ZrTi3N2 (Imma)

ZrTi3N2 was derived from Ti2N (P42/mnm) by replacing 25% of the Ti by Hf in an ordered pattern, then replacing Hf by Zr.

Structure relaxed by r2SCAN in a DFT program. Relaxed separately: the hybrid HSE12+SOC, PBEsol and the machine-learned potential MACE-MPA-0.

Computing times, on virtual CPUs of a shared AMD EPYC server
Method | k-points | One run
r2SCAN | 7×7×7 | 62 s on 1 CPU
PBEsol | 7×7×7 | 46 s on 1 CPU
HSE12+SOC | 7×7×7 | 11 min on 16 CPUs
MACE-MPA-0 | n/a | under 1 s on 1 CPU
One run is the wall time to compute the 12-atom cell from scratch, at fixed geometry with those k-points, plus any analysis of its bands, orbitals and charges, which differs between methods.

HSE12+SOC tends to make a metal's bands too wide and its moments too large, so a GGA is often nearer to measurement. HSE12 is a refit of the screened hybrid HSE06, with more exact exchange. The density of states is a broadened average over interpolated bands, and can be 20% or more from the value at the Fermi level itself.

Property | r2SCAN | HSE12+SOC | PBEsol | MACE-MPA-0
Formation energy (eV/atom) | −1.399 | n/a | −1.403 | −1.264
Volume per atom (Å³) | 13.26 | 12.99 | 12.97 | 13.37
Bulk modulus (GPa) | n/a | n/a | 206 | 189
Density of states within 0.4 eV of E_F (states/eV per atom) | 0.49 | 0.31 | 0.53 | n/a
Shear modulus (GPa) | n/a | n/a | 114 | 92
Debye temperature from elasticity (K) | n/a | n/a | 636 | 574
Highest phonon at Γ (cm⁻¹) | 626 | n/a | 637 | 593

It has no band gap in r2SCAN, and the states at the Fermi level are mainly Ti d. It has none in HSE12+SOC either.

At 0 K, r2SCAN finds no imaginary vibration at the zone centre.

Orthorhombic, Imma (No. 74), with a = 6.194 Å, b = 6.999 Å, c = 7.341 Å
N 4e (0, 1/4, 0.735), 4c (1/4, 1/4, 1/4)
Zr 4e (0, 1/4, 0.040)
Ti 4e (0, 1/4, 0.452), 8g (1/4, 0.049, 3/4)